Relaxed structures from a DFT study of interstitial Si in BN (P63/mmc)

They can include metastable forms and reference structures, such as a clean host or a free molecule. Learned potentials proposed many of the starting structures, and made any amorphous part.

A periodic cell (B100N100Si, charge +2), relaxed in r2SCAN+rVV10:
201
Lattice="12.5026 0 0 6.2513 10.8276 0 0 0 13.0573" pbc="T T T"
Si 12.502 1.472 0.652
N 6.251 0.741 1.647
B 6.251 3.628 1.637
N 6.251 5.069 1.634
B 7.499 5.79 1.639
N 10.001 7.233 1.65
B 5.004 1.464 1.676
B 7.499 1.464 1.675
N 5 2.904 1.664
N 7.502 2.904 1.659
B 3.763 3.633 1.721
B 8.739 3.633 1.709
N 3.751 5.069 1.686
N 8.752 5.069 1.664
B 5.003 5.789 1.653
B 9.997 5.791 1.682
B 12.502 5.794 1.743
B 15.008 5.792 1.707
N 5.001 7.235 1.682
N 7.501 7.235 1.663
N 12.503 7.23 1.673
N 15.004 7.233 1.682
B 6.251 7.942 1.715
B 8.75 7.952 1.674
B 11.251 7.956 1.654
B 13.754 7.956 1.669
B 16.255 7.951 1.702
N 11.249 9.402 1.655
N 13.756 9.402 1.668
B 10.004 10.121 1.72
B 12.502 10.124 1.652
B 15 10.121 1.733
N 3.742 0.742 1.758
N 8.761 0.742 1.762
N 11.254 5.059 1.772
N 13.752 5.061 1.785
N 6.252 9.396 1.849
N 8.745 9.406 1.756
N 16.259 9.405 1.773
B 2.528 1.471 1.914
B 9.975 1.472 1.913
N 2.505 2.905 1.861
N 9.998 2.906 1.854
B 11.228 3.643 1.923
B 13.778 3.644 1.929
B 7.505 10.092 1.907
B 17.5 10.091 1.914
N 1.217 0.757 2.052
N 11.285 0.755 2.052
N 12.504 2.866 2.068
B 12.501 1.455 2.779
N 12.502 1.437 4.419
B 1.287 0.692 4.798
B 11.213 0.691 4.797
B 12.501 2.923 4.808
B 3.76 0.707 4.947
B 6.25 0.709 4.947
B 8.739 0.707 4.942
N 2.496 1.433 4.893
N 5 1.434 4.946
N 7.5 1.434 4.942
N 10.003 1.433 4.888
B 2.507 2.883 4.922
B 5.003 2.877 4.946
B 7.497 2.877 4.942
B 9.992 2.883 4.913
N 3.748 3.599 4.942
N 6.25 3.599 4.934
N 8.752 3.599 4.932
N 11.253 3.599 4.897
N 13.749 3.598 4.905
B 6.25 5.044 4.939
B 8.75 5.046 4.944
N 4.999 5.766 4.939
N 7.501 5.766 4.932
B 4.998 7.207 4.947
B 7.502 7.207 4.942
N 6.25 7.933 4.932
N 8.751 7.931 4.944
N 11.251 7.931 4.941
N 13.751 7.931 4.946
B 6.25 9.365 4.909
B 8.761 9.368 4.941
B 11.255 9.372 4.945
B 13.747 9.372 4.948
N 7.5 10.1 4.885
N 10.002 10.096 4.94
N 12.501 10.096 4.936
N 15.001 10.095 4.942
N 17.503 10.1 4.889
B 3.75 5.046 4.954
B 11.25 5.056 4.955
B 13.752 5.056 4.962
N 10.001 5.766 4.95
N 12.501 5.766 4.955
N 15.001 5.766 4.959
B 10.004 7.211 4.952
B 12.501 7.214 4.954
B 14.999 7.211 4.96
N 16.252 7.931 4.951
B 16.242 9.368 4.95
N 1.25 0.739 8.01
N 11.249 0.739 8.003
B 12.501 1.462 8.025
N 12.501 2.907 8.02
N 3.749 0.74 8.121
N 8.75 0.74 8.109
B 2.501 1.461 8.075
B 9.998 1.462 8.066
N 2.499 2.905 8.089
N 10 2.905 8.085
B 3.751 3.628 8.143
B 8.749 3.627 8.141
B 11.25 3.628 8.078
B 13.753 3.629 8.079
N 11.251 5.071 8.124
N 13.752 5.071 8.121
B 12.501 5.793 8.143
N 5 7.236 8.149
B 6.25 7.956 8.131
B 16.252 7.957 8.144
N 6.25 9.401 8.073
N 8.75 9.401 8.116
N 16.252 9.401 8.106
B 7.501 10.121 8.067
B 10.001 10.123 8.14
B 15.001 10.123 8.128
B 17.501 10.121 8.062
N 6.25 0.74 8.168
B 5 1.462 8.157
B 7.499 1.462 8.15
N 4.999 2.905 8.161
N 7.5 2.905 8.157
B 6.25 3.627 8.172
N 3.75 5.07 8.156
N 6.25 5.07 8.172
N 8.75 5.07 8.161
B 5 5.792 8.167
B 7.5 5.792 8.171
B 9.999 5.793 8.159
B 15.003 5.793 8.153
N 7.5 7.236 8.153
N 10.001 7.236 8.172
N 12.501 7.236 8.17
N 15.002 7.236 8.16
B 8.75 7.957 8.153
B 11.251 7.958 8.176
B 13.752 7.958 8.169
N 11.251 9.402 8.171
N 13.751 9.402 8.161
B 12.501 10.123 8.172
N 12.502 1.433 10.879
B 1.249 0.712 11.086
B 11.254 0.712 11.085
B 12.502 2.875 11.082
N 2.493 1.432 11.249
N 10.008 1.432 11.247
N 11.256 3.594 11.243
N 13.748 3.594 11.248
N 17.505 10.102 11.248
B 2.5 2.877 11.285
B 10.001 2.878 11.28
B 6.251 9.373 11.286
N 7.499 10.102 11.25
B 3.748 0.711 11.363
B 6.251 0.711 11.443
B 8.755 0.711 11.362
N 4.997 1.432 11.435
N 7.505 1.433 11.435
B 4.999 2.877 11.429
B 7.503 2.877 11.427
N 3.746 3.597 11.406
N 8.756 3.597 11.402
B 3.749 5.042 11.432
B 8.753 5.042 11.428
B 11.254 5.04 11.36
B 13.751 5.04 11.364
N 10.004 5.762 11.435
N 12.502 5.762 11.402
N 15 5.762 11.44
B 5 7.21 11.431
B 7.501 7.21 11.431
B 10.002 7.209 11.446
B 12.502 7.208 11.443
B 15.002 7.209 11.447
N 6.251 7.935 11.407
N 8.75 7.934 11.44
N 16.253 7.934 11.438
B 8.75 9.377 11.365
B 11.252 9.374 11.443
B 13.753 9.374 11.442
B 16.254 9.377 11.364
N 9.999 10.097 11.405
N 15.005 10.097 11.404
N 6.251 3.598 11.457
B 6.25 5.043 11.453
N 4.999 5.765 11.459
N 7.502 5.765 11.458
N 11.252 7.93 11.459
N 13.752 7.93 11.459
N 12.502 10.096 11.458

A periodic cell (B100N100Si, net moment 2 μB), relaxed in r2SCAN+rVV10:
201
Lattice="12.5026 0 0 6.2513 10.8276 0 0 0 13.0573" pbc="T T T"
B 12.502 1.436 1.029
N 1.263 0.708 1.092
N 11.241 0.708 1.092
N 12.503 2.894 1.088
B 2.503 1.435 1.312
B 10.001 1.434 1.313
B 11.254 3.605 1.312
B 13.752 3.605 1.307
B 7.505 10.098 1.312
B 17.501 10.098 1.308
N 2.498 2.879 1.381
N 10.006 2.878 1.385
N 6.252 9.381 1.38
N 3.745 0.717 1.495
N 8.758 0.716 1.493
B 3.746 3.6 1.535
B 8.758 3.599 1.545
N 11.255 5.04 1.493
N 13.752 5.04 1.486
B 12.503 5.766 1.531
B 6.251 7.939 1.533
N 8.748 9.382 1.496
N 16.258 9.38 1.483
B 10 10.1 1.54
B 15.005 10.1 1.529
N 6.252 0.716 1.627
B 4.998 1.437 1.584
B 7.506 1.437 1.586
N 4.998 2.881 1.599
N 7.505 2.881 1.605
B 6.252 3.602 1.625
N 3.749 5.044 1.591
N 6.252 5.047 1.637
N 8.754 5.044 1.603
B 5.001 5.769 1.618
B 7.502 5.769 1.625
B 10.005 5.765 1.587
B 15.002 5.766 1.572
N 5.003 7.215 1.587
N 7.5 7.215 1.597
N 10.001 7.211 1.628
N 12.504 7.209 1.615
N 15.005 7.211 1.612
B 8.75 7.937 1.583
B 11.253 7.933 1.624
B 13.754 7.933 1.616
B 16.255 7.936 1.571
N 11.25 9.379 1.624
N 13.756 9.378 1.613
B 12.504 10.1 1.622
Si 12.524 1.466 3.499
B 6.252 0.742 4.9
N 5.002 1.464 4.937
N 7.501 1.464 4.923
B 5.003 2.907 4.937
B 7.501 2.907 4.923
N 6.251 3.629 4.885
B 6.251 5.072 4.888
B 8.751 5.073 4.924
N 5.001 5.794 4.904
N 7.501 5.794 4.883
N 10.001 5.795 4.928
B 5.001 7.236 4.945
B 7.502 7.237 4.931
B 10.002 7.237 4.904
B 12.503 7.236 4.902
B 15.004 7.238 4.924
N 8.752 7.958 4.934
N 11.252 7.96 4.879
N 13.753 7.959 4.893
N 16.254 7.958 4.948
B 11.251 9.405 4.894
B 13.755 9.405 4.898
N 12.503 10.126 4.877
B 3.757 0.743 5.044
B 8.747 0.744 5.025
N 3.754 3.63 5.006
N 8.75 3.629 4.971
B 3.752 5.073 4.953
B 11.248 5.077 5.035
N 12.503 5.793 4.98
N 15.005 5.795 4.957
N 6.251 7.957 4.992
B 8.753 9.397 5.04
B 16.253 9.399 5.037
N 10 10.126 4.973
N 15.005 10.126 4.968
B 9.991 2.914 5.136
B 13.758 5.076 5.052
B 11.226 0.726 5.246
N 2.523 1.468 5.227
N 9.981 1.469 5.195
B 2.514 2.914 5.168
N 11.237 3.645 5.204
N 13.769 3.645 5.227
B 6.252 9.39 5.152
N 7.508 10.103 5.216
N 17.498 10.105 5.208
B 1.278 0.725 5.26
B 12.503 2.938 5.254
N 12.502 1.463 5.483
N 3.752 0.714 8.212
N 6.252 0.714 8.165
N 8.75 0.714 8.205
B 2.501 1.437 8.243
B 5.001 1.436 8.183
B 7.501 1.437 8.178
B 10 1.437 8.234
N 2.501 2.882 8.239
N 5.002 2.881 8.179
N 7.502 2.88 8.165
N 10.001 2.881 8.224
B 3.751 3.602 8.2
B 6.252 3.602 8.163
B 8.752 3.603 8.185
B 11.251 3.604 8.241
B 13.753 3.604 8.246
N 3.75 5.047 8.186
N 6.251 5.046 8.157
N 8.752 5.046 8.167
N 11.251 5.048 8.214
N 13.752 5.049 8.223
B 5.001 5.768 8.172
B 7.502 5.767 8.161
B 10.002 5.769 8.183
B 12.501 5.769 8.205
B 15.002 5.768 8.197
N 5 7.211 8.179
N 7.502 7.211 8.171
N 10.002 7.212 8.166
N 12.502 7.213 8.175
N 15.002 7.212 8.18
B 6.251 7.933 8.188
B 8.752 7.933 8.181
B 11.251 7.934 8.168
B 13.752 7.933 8.173
B 16.252 7.933 8.19
N 6.251 9.376 8.227
N 8.753 9.375 8.211
N 11.252 9.377 8.166
N 13.752 9.377 8.168
N 16.251 9.376 8.207
B 7.502 10.098 8.238
B 10.002 10.098 8.197
B 12.502 10.098 8.165
B 15.002 10.098 8.193
B 17.502 10.098 8.234
N 1.251 0.714 8.266
N 11.25 0.714 8.261
B 12.502 1.437 8.268
N 12.502 2.883 8.27
B 1.252 0.74 11.281
B 8.75 0.741 11.35
B 11.25 0.739 11.279
N 2.502 1.464 11.303
N 9.999 1.464 11.299
N 12.501 1.463 11.262
B 2.502 2.908 11.319
B 10 2.908 11.32
B 12.503 2.909 11.284
N 11.251 3.629 11.303
N 13.754 3.63 11.307
B 6.251 9.402 11.311
B 16.253 9.402 11.343
N 7.501 10.123 11.298
N 17.502 10.122 11.295
B 3.752 0.742 11.355
B 6.251 0.742 11.399
N 5.001 1.464 11.39
N 7.501 1.464 11.386
B 5.001 2.908 11.386
B 7.501 2.907 11.388
N 3.751 3.629 11.366
N 6.251 3.629 11.407
N 8.75 3.629 11.367
B 3.751 5.072 11.385
B 6.251 5.073 11.403
B 8.751 5.073 11.389
B 11.251 5.073 11.357
B 13.753 5.073 11.352
N 5.001 5.794 11.399
N 7.501 5.795 11.405
N 10.001 5.795 11.391
N 12.502 5.795 11.375
N 15.004 5.794 11.385
B 5.001 7.238 11.378
B 7.501 7.238 11.383
B 10.001 7.239 11.403
B 12.502 7.239 11.404
B 15.003 7.238 11.395
N 6.25 7.959 11.357
N 8.751 7.959 11.388
N 11.252 7.96 11.418
N 13.753 7.96 11.409
N 16.253 7.959 11.378
B 8.752 9.403 11.351
B 11.252 9.404 11.405
B 13.752 9.404 11.4
N 10.002 10.125 11.373
N 12.502 10.126 11.414
N 15.002 10.125 11.365

A periodic cell (B100N100Si, charge -2), relaxed in r2SCAN+rVV10:
201
Lattice="12.5026 0 0 6.2513 10.8276 0 0 0 13.0573" pbc="T T T"
N 1.278 0.701 1.127
N 11.228 0.702 1.136
N 12.504 2.938 1.132
B 2.496 1.42 1.344
B 11.267 3.611 1.343
B 13.742 3.611 1.338
B 7.511 10.107 1.317
B 17.498 10.109 1.319
B 10.01 1.421 1.351
N 2.495 2.873 1.425
N 10.012 2.875 1.434
N 6.253 9.37 1.353
N 3.755 0.708 1.486
N 8.751 0.709 1.49
B 12.505 1.476 1.453
N 11.252 5.055 1.493
N 13.758 5.054 1.488
B 12.505 5.768 1.534
B 6.253 7.941 1.517
N 8.756 9.369 1.466
N 16.253 9.37 1.466
B 10.001 10.093 1.529
B 15.008 10.094 1.53
N 6.253 0.708 1.619
B 4.999 1.427 1.582
B 7.507 1.428 1.584
N 5 2.872 1.602
N 7.506 2.873 1.606
B 3.74 3.588 1.557
B 6.253 3.593 1.633
B 8.766 3.589 1.563
N 3.751 5.037 1.598
N 6.253 5.038 1.636
N 8.755 5.039 1.607
B 5.001 5.762 1.619
B 7.504 5.763 1.628
B 10.005 5.765 1.585
B 15.005 5.765 1.58
N 5.004 7.207 1.58
N 7.502 7.207 1.584
N 10.002 7.21 1.62
N 12.505 7.211 1.617
N 15.008 7.209 1.612
B 8.751 7.933 1.568
B 11.253 7.93 1.628
B 13.757 7.93 1.621
B 16.258 7.934 1.565
N 11.254 9.372 1.616
N 13.756 9.373 1.614
B 12.505 10.092 1.628
Si 12.53 0.988 3.447
B 6.254 0.744 4.917
N 5.01 1.466 4.949
N 7.498 1.464 4.922
B 5.005 2.907 4.934
B 7.504 2.905 4.902
N 6.254 3.63 4.888
N 8.749 3.631 4.924
B 3.754 5.07 4.94
B 6.254 5.071 4.911
B 8.754 5.069 4.903
B 11.251 5.066 4.943
N 5.004 5.79 4.936
N 7.503 5.791 4.92
N 10.002 5.795 4.897
N 12.504 5.795 4.926
N 15.007 5.793 4.935
B 10.001 7.237 4.933
B 12.504 7.237 4.897
N 11.253 7.96 4.902
N 13.755 7.959 4.913
B 11.245 9.409 4.925
B 13.763 9.408 4.922
N 12.504 10.126 4.897
B 1.253 0.709 4.984
B 8.76 0.748 4.995
B 11.266 0.703 4.954
B 3.75 0.751 5.034
B 9.998 2.892 5.01
N 3.76 3.632 4.974
N 11.245 3.638 5.041
B 13.758 5.066 4.97
B 5.003 7.232 5.041
B 7.503 7.233 5.03
B 15.007 7.236 4.951
N 8.756 7.948 5.035
N 16.252 7.945 5.05
N 10 10.123 5.011
N 15.009 10.12 4.994
N 2.535 1.472 5.135
N 9.978 1.468 5.064
B 2.512 2.896 5.067
N 13.766 3.639 5.081
N 6.253 7.937 5.147
B 12.504 2.914 5.16
B 8.738 9.397 5.157
B 16.271 9.395 5.15
B 6.253 9.382 5.332
N 12.502 1.504 5.407
N 7.517 10.075 5.399
N 17.491 10.075 5.382
N 7.504 2.875 8.15
N 1.254 0.71 8.234
N 3.754 0.709 8.199
N 6.254 0.709 8.164
N 8.754 0.708 8.187
N 11.254 0.709 8.227
B 2.498 1.429 8.191
B 5.002 1.429 8.171
B 7.507 1.429 8.156
B 10.01 1.428 8.178
B 12.505 1.428 8.198
N 2.504 2.876 8.199
N 5.005 2.875 8.165
N 10.005 2.875 8.176
N 12.505 2.877 8.217
B 3.751 3.595 8.175
B 6.254 3.596 8.151
B 8.757 3.595 8.152
B 11.257 3.594 8.183
B 13.754 3.594 8.197
N 3.754 5.041 8.184
N 6.256 5.041 8.166
N 8.756 5.041 8.16
N 11.255 5.041 8.179
N 13.756 5.042 8.195
B 5.004 5.764 8.182
B 7.506 5.765 8.17
B 10.007 5.763 8.165
B 12.506 5.761 8.177
B 15.005 5.762 8.188
N 5.005 7.206 8.218
N 7.506 7.206 8.212
N 10.006 7.206 8.187
N 12.505 7.206 8.176
N 15.005 7.206 8.199
B 6.255 7.932 8.223
B 8.756 7.93 8.208
B 11.256 7.928 8.176
B 13.755 7.927 8.182
B 16.256 7.929 8.215
N 8.759 9.369 8.244
N 11.256 9.37 8.185
N 13.755 9.37 8.185
N 16.253 9.369 8.242
B 7.505 10.095 8.209
B 10.003 10.093 8.204
B 12.506 10.092 8.17
B 15.008 10.092 8.202
B 17.507 10.095 8.211
N 6.255 9.37 8.257
B 1.248 0.743 11.333
B 11.256 0.744 11.333
N 2.503 1.465 11.322
N 10.001 1.466 11.321
N 12.503 1.465 11.298
B 2.499 2.907 11.335
B 10.003 2.907 11.332
B 12.501 2.905 11.337
N 11.249 3.633 11.319
N 13.754 3.631 11.32
B 6.251 9.405 11.334
N 7.502 10.124 11.321
N 17.503 10.124 11.321
B 3.749 0.744 11.361
B 6.252 0.744 11.399
B 8.756 0.744 11.36
N 5.002 1.465 11.384
N 7.502 1.464 11.385
B 5 2.908 11.387
B 7.502 2.908 11.388
N 3.751 3.631 11.367
N 6.251 3.63 11.401
N 8.75 3.631 11.369
B 3.75 5.073 11.386
B 6.251 5.074 11.402
B 8.751 5.073 11.391
B 11.251 5.071 11.368
B 13.752 5.07 11.369
N 5.001 5.794 11.398
N 7.501 5.794 11.4
N 10.001 5.795 11.387
N 12.501 5.795 11.38
N 15.002 5.795 11.386
B 5.002 7.239 11.382
B 7.5 7.239 11.386
B 10 7.238 11.404
B 12.502 7.237 11.411
B 15.004 7.238 11.4
N 6.251 7.958 11.361
N 8.751 7.96 11.385
N 11.251 7.96 11.415
N 13.752 7.96 11.414
N 16.253 7.959 11.384
B 8.749 9.406 11.363
B 11.251 9.405 11.409
B 13.755 9.404 11.408
B 16.256 9.406 11.364
N 10.002 10.126 11.378
N 12.504 10.126 11.412
N 15.003 10.127 11.378

A periodic cell (B100N100Si, charge -3, net moment 1 μB), relaxed in r2SCAN+rVV10:
201
Lattice="12.5026 0 0 6.2513 10.8276 0 0 0 13.0573" pbc="T T T"
N 3.75 0.721 1.625
N 6.255 0.72 1.633
B 5.003 1.44 1.599
N 2.501 2.886 1.63
N 5.004 2.887 1.595
N 7.505 2.884 1.637
B 3.751 3.61 1.602
B 6.256 3.609 1.602
B 13.75 3.607 1.65
N 3.753 5.054 1.631
N 6.253 5.054 1.631
N 8.755 5.052 1.614
N 11.254 5.053 1.617
N 13.754 5.052 1.613
B 7.505 5.777 1.646
B 10.005 5.774 1.603
B 12.504 5.774 1.606
B 15.004 5.778 1.649
N 10.005 7.217 1.609
N 12.503 7.217 1.613
B 11.255 7.939 1.599
N 11.254 9.383 1.607
B 10.001 10.102 1.643
B 2.487 1.435 1.671
B 7.517 1.434 1.683
B 8.758 3.607 1.659
B 11.254 3.608 1.705
B 5.003 5.791 1.674
N 7.51 7.211 1.74
N 14.998 7.212 1.75
B 8.753 7.94 1.691
B 13.755 7.939 1.702
N 8.761 9.381 1.736
B 12.507 10.102 1.65
B 17.508 10.103 1.688
N 1.247 0.719 1.801
N 8.758 0.718 1.82
N 10.002 2.895 1.762
N 12.506 2.895 1.752
N 5.003 7.223 1.803
N 13.746 9.38 1.758
B 10.021 1.446 1.903
B 12.486 1.446 1.888
B 6.265 7.952 1.88
B 16.243 7.953 1.888
B 7.497 10.088 1.876
B 15.01 10.087 1.902
N 11.254 0.761 2.085
N 6.291 9.361 2.062
N 16.221 9.363 2.084
B 3.745 0.724 4.91
B 6.248 0.723 4.913
N 2.497 1.446 4.931
N 4.996 1.446 4.896
N 7.496 1.445 4.939
B 2.496 2.888 4.914
B 4.997 2.889 4.896
B 7.498 2.886 4.918
B 12.498 2.883 4.946
N 3.747 3.61 4.896
N 6.247 3.61 4.898
N 8.748 3.609 4.918
N 11.248 3.61 4.924
N 13.749 3.611 4.912
B 3.747 5.055 4.911
B 6.245 5.054 4.91
B 8.746 5.052 4.895
B 11.248 5.051 4.888
B 13.75 5.053 4.896
N 4.997 5.774 4.929
N 7.496 5.775 4.907
N 9.997 5.774 4.877
N 12.498 5.776 4.877
N 14.999 5.776 4.907
B 7.492 7.222 4.935
B 9.995 7.22 4.879
B 12.5 7.221 4.881
B 15.003 7.223 4.936
N 8.746 7.94 4.91
N 11.247 7.941 4.87
N 13.748 7.941 4.914
B 8.743 9.386 4.933
B 11.247 9.387 4.889
B 13.753 9.387 4.943
N 9.997 10.107 4.902
N 12.497 10.107 4.908
B 1.243 0.721 4.977
B 8.75 0.721 4.986
B 11.248 0.716 5.001
N 9.996 1.444 4.998
N 12.5 1.445 4.994
B 9.999 2.882 4.952
B 4.996 7.223 4.975
N 6.247 7.938 4.984
N 16.249 7.939 4.987
B 6.242 9.387 4.991
B 16.254 9.388 4.996
N 7.499 10.107 4.984
N 14.996 10.107 4.993
N 17.5 10.105 5.024
N 1.251 0.72 8.129
N 3.752 0.721 8.109
N 6.253 0.722 8.116
N 8.754 0.722 8.145
B 2.491 1.438 8.116
B 5.003 1.441 8.126
B 7.514 1.438 8.134
N 2.502 2.888 8.103
N 5.004 2.888 8.131
N 7.505 2.888 8.119
N 10.003 2.894 8.081
N 12.503 2.893 8.069
B 3.751 3.61 8.119
B 6.256 3.61 8.129
B 8.759 3.607 8.107
B 11.253 3.607 8.086
B 13.749 3.606 8.089
N 3.751 5.052 8.102
N 6.253 5.053 8.111
N 8.755 5.053 8.095
N 11.254 5.055 8.086
N 13.753 5.052 8.077
B 5.002 5.786 8.117
B 7.505 5.778 8.097
B 10.005 5.774 8.098
B 12.503 5.774 8.086
B 15.003 5.78 8.086
N 5.002 7.219 8.128
N 7.507 7.215 8.074
N 10.005 7.216 8.091
N 12.501 7.217 8.08
N 14.999 7.215 8.061
B 8.752 7.94 8.083
B 11.253 7.938 8.093
B 13.755 7.941 8.078
B 6.254 7.959 8.147
N 8.758 9.381 8.069
N 11.254 9.382 8.091
N 13.748 9.38 8.073
B 7.487 10.094 8.146
B 10.001 10.102 8.093
B 12.508 10.103 8.097
N 11.253 0.737 8.227
B 10.021 1.437 8.17
B 12.484 1.436 8.158
B 16.25 7.961 8.154
N 6.265 9.376 8.219
N 16.241 9.377 8.226
B 15.019 10.093 8.165
B 17.503 10.106 8.704
N 17.514 10.098 10.324
B 6.197 9.414 11.042
B 1.254 0.738 11.14
B 8.748 0.723 11.148
N 9.983 1.455 11.09
N 12.533 1.466 11.059
B 4.988 7.206 11.138
N 6.244 7.926 11.106
N 16.248 7.901 11.058
N 7.509 10.117 11.107
N 14.983 10.116 11.09
B 11.273 0.637 11.207
B 9.999 2.863 11.238
B 12.509 2.87 11.214
B 15.019 7.22 11.212
B 13.771 9.397 11.237
B 16.336 9.407 11.207
N 2.513 1.449 11.289
N 7.489 1.45 11.291
B 2.502 2.887 11.331
B 7.502 2.885 11.35
N 8.747 3.611 11.341
N 11.253 3.607 11.292
N 13.759 3.612 11.309
B 3.75 5.05 11.33
B 13.755 5.05 11.338
N 5.001 5.759 11.287
N 15.002 5.766 11.307
B 7.48 7.227 11.273
N 8.743 7.944 11.33
N 13.753 7.939 11.29
B 8.732 9.396 11.275
N 12.498 10.107 11.339
B 3.75 0.724 11.357
B 6.253 0.722 11.35
N 5.001 1.444 11.406
B 5.002 2.886 11.402
N 3.753 3.607 11.385
N 6.25 3.608 11.405
B 11.251 5.042 11.361
B 6.248 5.051 11.355
B 8.746 5.051 11.376
N 7.497 5.775 11.363
N 9.998 5.776 11.393
N 12.501 5.774 11.365
B 9.992 7.223 11.384
B 12.51 7.223 11.36
N 11.248 7.941 11.391
B 11.25 9.388 11.375
N 9.998 10.108 11.363
Si 17.413 10.158 12.743

A periodic cell (B100N100Si, charge -1, net moment 1 μB), relaxed in r2SCAN+rVV10:
201
Lattice="12.5026 0 0 6.2513 10.8276 0 0 0 13.0573" pbc="T T T"
N 1.267 0.706 1.118
N 11.239 0.706 1.087
B 12.504 1.435 1.085
N 12.503 2.896 1.088
B 2.5 1.433 1.341
B 10.004 1.432 1.316
B 11.257 3.603 1.318
B 13.749 3.602 1.329
B 7.505 10.102 1.34
B 17.502 10.103 1.326
N 2.498 2.878 1.399
N 10.007 2.878 1.386
N 6.252 9.382 1.397
N 3.747 0.717 1.515
N 8.758 0.717 1.494
B 8.76 3.598 1.549
N 11.255 5.04 1.496
N 13.752 5.04 1.498
B 12.504 5.764 1.544
B 6.252 7.942 1.549
N 8.749 9.381 1.515
N 16.258 9.381 1.494
B 15.007 10.101 1.54
N 6.253 0.716 1.63
B 4.998 1.437 1.598
B 7.508 1.436 1.589
N 4.999 2.881 1.609
N 7.506 2.881 1.605
B 3.744 3.599 1.551
B 6.252 3.602 1.632
N 3.749 5.044 1.599
N 6.252 5.047 1.64
N 8.755 5.043 1.606
B 5 5.769 1.628
B 7.503 5.769 1.632
B 10.006 5.764 1.592
B 15.001 5.765 1.584
N 5.003 7.215 1.597
N 7.501 7.215 1.607
N 10.003 7.211 1.633
N 12.504 7.209 1.621
N 15.005 7.211 1.618
B 8.752 7.937 1.598
B 11.253 7.933 1.633
B 13.754 7.933 1.627
B 16.255 7.938 1.582
N 11.252 9.378 1.63
N 13.756 9.379 1.619
B 10.001 10.101 1.558
B 12.504 10.1 1.631
Si 12.426 1.53 3.557
B 6.252 0.743 4.909
N 5.001 1.465 4.937
N 7.498 1.464 4.941
B 5.005 2.909 4.948
B 7.504 2.907 4.944
N 6.254 3.629 4.901
B 6.254 5.071 4.905
B 8.754 5.071 4.945
N 5.006 5.792 4.92
N 7.503 5.792 4.897
N 9.999 5.798 4.946
B 7.502 7.235 4.938
B 10.001 7.237 4.912
B 12.504 7.231 4.916
N 8.751 7.959 4.93
N 11.252 7.96 4.886
N 13.754 7.959 4.913
B 11.249 9.405 4.896
B 13.76 9.405 4.911
N 12.502 10.125 4.884
B 3.749 0.748 5.032
B 8.758 0.749 5.032
N 3.763 3.633 5.022
N 8.747 3.632 5
B 3.756 5.074 4.975
B 11.249 5.065 5.045
N 12.506 5.795 4.99
N 15.012 5.798 4.989
B 5.003 7.234 4.964
B 15.007 7.236 4.952
N 6.254 7.948 5.003
N 16.255 7.951 4.978
B 8.746 9.402 5.024
N 9.999 10.128 4.962
N 15.004 10.123 4.975
B 11.263 0.724 5.065
B 9.999 2.91 5.134
B 12.526 2.912 5.076
B 13.764 5.071 5.077
B 6.243 9.387 5.147
B 16.261 9.396 5.055
N 2.52 1.472 5.206
N 9.976 1.469 5.178
B 2.512 2.924 5.17
N 11.234 3.65 5.194
N 13.79 3.66 5.241
N 7.505 10.105 5.191
N 17.497 10.081 5.209
B 1.263 0.735 5.252
N 12.506 1.461 5.527
N 3.754 0.713 8.21
N 6.253 0.713 8.17
N 8.751 0.713 8.199
N 11.251 0.714 8.244
B 2.501 1.436 8.23
B 5.003 1.435 8.182
B 7.504 1.434 8.174
B 10.004 1.435 8.202
B 12.501 1.438 8.226
N 2.503 2.881 8.235
N 5.003 2.88 8.184
N 7.504 2.879 8.169
N 10.003 2.88 8.208
B 3.751 3.601 8.199
B 6.254 3.6 8.167
B 8.755 3.6 8.177
B 11.255 3.602 8.211
B 13.751 3.602 8.225
N 3.752 5.046 8.194
N 6.253 5.045 8.165
N 8.754 5.045 8.171
N 11.254 5.048 8.21
N 13.753 5.049 8.227
B 5.002 5.767 8.176
B 7.504 5.767 8.164
B 10.005 5.767 8.179
B 12.503 5.768 8.203
B 15.003 5.767 8.201
N 5.002 7.211 8.185
N 7.504 7.21 8.175
N 10.004 7.211 8.171
N 12.504 7.213 8.185
N 15.004 7.211 8.192
B 6.253 7.934 8.185
B 8.754 7.933 8.179
B 11.254 7.933 8.17
B 13.753 7.933 8.181
B 16.254 7.934 8.193
N 6.253 9.376 8.221
N 8.755 9.375 8.206
N 11.254 9.376 8.171
N 13.753 9.375 8.178
N 16.252 9.375 8.21
B 7.503 10.099 8.223
B 10.003 10.098 8.192
B 12.504 10.097 8.168
B 15.004 10.098 8.189
B 17.504 10.101 8.211
N 1.253 0.714 8.252
N 12.503 2.883 8.253
B 1.25 0.741 11.286
B 11.251 0.741 11.279
N 2.501 1.465 11.311
N 9.999 1.465 11.298
N 12.502 1.463 11.262
B 2.501 2.909 11.326
B 10 2.908 11.318
B 12.503 2.908 11.286
N 11.25 3.631 11.304
N 13.754 3.631 11.309
B 6.25 9.403 11.316
B 16.254 9.404 11.345
N 7.501 10.123 11.304
N 17.503 10.123 11.295
B 3.75 0.743 11.364
B 6.251 0.743 11.406
B 8.751 0.743 11.352
N 5.001 1.465 11.399
N 7.5 1.465 11.39
B 5.001 2.909 11.392
B 7.501 2.909 11.39
N 3.752 3.631 11.373
N 6.251 3.63 11.41
N 8.75 3.63 11.368
B 3.751 5.073 11.389
B 6.251 5.074 11.406
B 8.751 5.073 11.39
B 11.251 5.073 11.36
B 13.754 5.073 11.355
N 5.001 5.795 11.403
N 7.501 5.795 11.408
N 10 5.796 11.395
N 12.503 5.795 11.382
N 15.004 5.795 11.39
B 5.001 7.239 11.382
B 7.5 7.239 11.388
B 10.001 7.239 11.409
B 12.503 7.239 11.412
B 15.004 7.239 11.4
N 6.251 7.959 11.363
N 8.751 7.96 11.394
N 11.252 7.961 11.425
N 13.753 7.961 11.417
N 16.253 7.96 11.383
B 8.75 9.404 11.359
B 11.252 9.405 11.415
B 13.753 9.405 11.408
N 10.001 10.126 11.385
N 12.502 10.126 11.422
N 15.003 10.126 11.372
